Relaxed structures: CaHfO3

The crystal structure of CaHfO3 was changed from Imma to R-3c or R-3. The composition was held, and the atoms and the lattice relaxed within each structure's symmetry.

CaHfO3 (Imma), relaxed in HSE06 (VASP):
{"group": "Imma", "cell": {"a": 5.705, "b": 7.954, "c": 5.63}, "sites": [["Ca", "4e", 0, 0.25, 0.5226], ["Hf", "4a", 0, 0, 0], ["O", "4e", 0, 0.25, 0.1091], ["O", "8g", 0.25, 0.0605, 0.75]]}

CaHfO3 (Imma), relaxed in PBEsol (VASP):
{"group": "Imma", "cell": {"a": 5.688, "b": 7.924, "c": 5.619}, "sites": [["Ca", "4e", 0, 0.25, 0.5237], ["Hf", "4a", 0, 0, 0], ["O", "4e", 0, 0.25, 0.1125], ["O", "8g", 0.25, 0.0627, 0.75]]}

CaHfO3 (Imma), relaxed in vdW-DF-cx (SIESTA):
{"group": "Imma", "cell": {"a": 5.703, "b": 7.964, "c": 5.658}, "sites": [["Ca", "4e", 0, 0.25, 0.4775], ["Hf", "4a", 0, 0, 0], ["O", "4e", 0, 0.25, 0.8877], ["O", "8g", 0.25, 0.063, 0.25]]}

CaHfO3 (R-3c), unstable to distortion according to a learned potential, relaxed in HSE06 (VASP):
{"group": "R-3c", "cell": {"a": 5.656, "c": 13.888}, "sites": [["Ca", "6a", 0, 0, 0.25], ["Hf", "6b", 0, 0, 0], ["O", "18e", 0, 0.4096, 0.75]]}

CaHfO3 (R-3c), unstable to distortion according to a learned potential, relaxed in PBEsol (VASP):
{"group": "R-3c", "cell": {"a": 5.645, "c": 13.833}, "sites": [["Ca", "6a", 0, 0, 0.25], ["Hf", "6b", 0, 0, 0], ["O", "18e", 0, 0.407, 0.75]]}

CaHfO3 (R-3c), unstable to distortion according to a learned potential, relaxed in r2SCAN (VASP):
{"group": "R-3c", "cell": {"a": 5.665, "c": 13.863}, "sites": [["Ca", "6a", 0, 0, 0.25], ["Hf", "6b", 0, 0, 0], ["O", "18e", 0, 0.4098, 0.25]]}

CaHfO3 (R-3c), unstable to distortion according to a learned potential, relaxed in vdW-DF-cx (SIESTA):
{"group": "R-3c", "cell": {"a": 5.683, "c": 13.842}, "sites": [["Ca", "6a", 0, 0, 0.25], ["Hf", "6b", 0, 0, 0], ["O", "18e", 0, 0.407, 0.25]]}

CaHfO3 (R-3), relaxed in HSE06 (VASP):
{"group": "R-3", "cell": {"a": 5.525, "c": 15.277}, "sites": [["Ca", "6c", 0, 0, 0.1379], ["Hf", "6c", 0, 0, 0.3483], ["O", "18f", 0.0198, 0.392, 0.9243]]}

CaHfO3 (R-3), relaxed in vdW-DF-cx (SIESTA):
{"group": "R-3", "cell": {"a": 5.547, "c": 15.138}, "sites": [["Ca", "6c", 0, 0, 0.1371], ["Hf", "6c", 0, 0, 0.3502], ["O", "18f", 0.0216, 0.6284, 0.9228]]}
